Tetragonal YHfIr2Al from first principles

This crystal was built from YTiIr2Al (I-4m2) by replacing Ti by Hf.

How was it computed?
Our DFT code relaxed the cell in r2SCAN, with our DFT code's soft PAW datasets, plane waves to 500 eV, Gaussian smearing of 0.1 eV. A copy was also relaxed with the hybrid HSE06 (our DFT code), PBEsol (our DFT code) and the machine-learned potential MACE-MPA-0.

Computing times, on virtual CPUs of a shared AMD EPYC server
Method | k-points | One run
r2SCAN (our DFT code) | 10×10×10 | 79 s on 1 CPU
r2SCAN (VASP) | 10×10×10 | not given
PBEsol (our DFT code) | 10×10×10 | 52 s on 1 CPU
r2SCAN+rVV10 (our DFT code) | 10×10×10 | 57 s on 1 CPU
HSEsol (our DFT code) | 8×8×8 | 2.1 min on 6 CPUs
HSE06 (our DFT code) | 8×8×8 | 58 s on 6 CPUs
MACE-MPA-0 | n/a | under 1 s on 1 CPU
One run is the wall time to compute the 5-atom cell from scratch, at fixed geometry with those k-points, plus any analysis of its bands, orbitals and charges, which differs between methods.

HSE06 tends to make a metal's bands too wide and its moments too large, so a GGA is often nearer to measurement. The density of states is a broadened average over interpolated bands, and can be 20% or more from the value at the Fermi level itself.

Where are the atoms?
{"space_group": "I-4m2 (No. 119)", "abc_angstrom": [4.109, 4.109, 11.657], "angles": [90, 90, 90], "sites": [["Al", "2d", 0.5, 0, 0.25], ["Hf", "2c", 0, 0.5, 0.25], ["Y", "2a", 0, 0, 0], ["Ir", "4e", 0, 0, 0.3885]]}

What does the calculation predict?
Formation energy (eV/atom): r2SCAN gives −0.951, HSE06 gives −0.978, PBEsol gives −0.819, MACE-MPA-0 gives −0.873
Volume per atom (Å³): r2SCAN gives 19.68, HSE06 gives 19.65, PBEsol gives 19.33, MACE-MPA-0 gives 19.84
Bulk modulus (GPa): PBEsol gives 150, MACE-MPA-0 gives 133
Density of states at E_F (states/eV per atom): r2SCAN gives 0.65, HSE06 gives 0.54, PBEsol gives 0.68
Highest phonon at Γ (cm⁻¹): r2SCAN gives 328, HSE06 gives 334, PBEsol gives 331, MACE-MPA-0 gives 312

It has no band gap in r2SCAN. It has none in HSEsol or HSE06 either.

What is known of its stability?
At 0 K, r2SCAN finds no imaginary vibration at the zone centre.